K2ReI4Cl2 (I4/mmm)

This crystal was derived from K2ReBr6 (Fm-3m) by replacing Br by I, then replacing 33.3% of the I by Cl in an ordered pattern.

How was it computed?
PBE: plane-wave DFT (GPAW), gave the structure
HSE06: hybrid DFT (VASP), at the PBE geometry
SevenNet-0: machine-learned potential, relaxed for itself

Computing times, on virtual CPUs of a shared server
Method | k-points | One run
PBE (GPAW) | 4×4×4 | 3.9 min on 2 CPUs
r2SCAN (VASP) | 4×4×4 | not given
HSE06 (VASP) | 2×2×2 | not given
SevenNet-0 | n/a | under 1 s on 1 CPU
One run is the wall time to compute the 9-atom cell from scratch, at fixed geometry with those k-points, plus any analysis of its bands, orbitals and charges, which differs between methods.

A machine-learned potential finds that this structure, once disturbed, distorts and gains at least 17 meV per atom. The HSE06 k-mesh misses a band edge, which was reached by a step of 0.08 eV along the PBE bands. Spin-orbit coupling is left out of the properties listed below, though the crystal holds I and Re. The formation energy's elemental references include the I2 molecule. The spins were started parallel, and another order may lie lower.

Where are the atoms?
The crystal is tetragonal (I4/mmm). Its primitive cell in fractional coordinates:
a, b, c = 7.707, 8.116, 7.707 Å; α, β, γ = 58.23°, 63.54°, 58.23°
K 0.25 0.25 0.25
K 0.75 0.75 0.75
Cl 0.2288 0.7712 0.2288
Cl 0.7712 0.2288 0.7712
I 0.2403 0.7597 0.7597
I 0.7597 0.7597 0.2403
I 0.7597 0.2403 0.2403
I 0.2403 0.2403 0.7597
Re 0 0 0

What does the calculation predict?
Property | Method and value
Band gap (eV) | PBE gives 0.60, HSE06 gives 1.96
Formation energy (eV/atom) | PBE gives −0.946, SevenNet-0 gives −0.982
Spin moment per atom (μB) | PBE gives 0.33, HSE06 gives 0.33
Volume per atom (Å³) | PBE gives 37.65, SevenNet-0 gives 37.63

In PBE the conduction edge is mainly Re d.

What is known of its stability?
At 0 K, SevenNet-0 finds it unstable, with imaginary vibration at the zone centre (down to 30i cm⁻¹).